Relaxed structures: MgCdHF3

Biaxial strain was applied to MgCdHF3 in the (001) plane. Positive strain is tensile. Indices refer to the conventional cell of the ordered crystal (Cmcm). The atoms and the rest of the lattice relaxed, so that the only stress is the imposed one.

MgCdHF3 (Cmcm), +0.5% biaxial strain in the (001) plane, relaxed in PBEsol (GPAW):
{"group": "Cmcm", "cell": {"a": 6.961, "b": 6.514, "c": 6.624}, "sites": [["Cd", "4c", 0, 0.4636, 0.25], ["F", "4c", 0, 0.1857, 0.75], ["F", "8e", 0.2213, 0.5, 0], ["H", "4c", 0, 0.1897, 0.25], ["Mg", "4a", 0, 0, 0]]}

MgCdHF3 (Cmcm), +1% biaxial strain in the (001) plane, relaxed in PBEsol (GPAW):
{"group": "Cmcm", "cell": {"a": 6.996, "b": 6.546, "c": 6.589}, "sites": [["Cd", "4c", 0, 0.4638, 0.75], ["F", "4c", 0, 0.186, 0.25], ["F", "8e", 0.2219, 0.5, 0], ["H", "4c", 0, 0.1907, 0.75], ["Mg", "4a", 0, 0, 0]]}

MgCdHF3 (Cmcm), +1.5% biaxial strain in the (001) plane, relaxed in PBEsol (GPAW):
{"group": "Cmcm", "cell": {"a": 7.031, "b": 6.579, "c": 6.556}, "sites": [["Cd", "4c", 0, 0.4642, 0.75], ["F", "4c", 0, 0.186, 0.25], ["F", "8e", 0.2224, 0.5, 0], ["H", "4c", 0, 0.1917, 0.75], ["Mg", "4a", 0, 0, 0]]}

MgCdHF3 (Cmcm), +1.5% biaxial strain in the (001) plane, other dimensions held, relaxed in PBEsol (GPAW):
{"group": "Cmcm", "cell": {"a": 7.031, "b": 6.579, "c": 6.659}, "sites": [["Cd", "4c", 0, 0.4669, 0.75], ["F", "4c", 0, 0.1837, 0.25], ["F", "8e", 0.2219, 0.5, 0], ["H", "4c", 0, 0.194, 0.75], ["Mg", "4a", 0, 0, 0]]}
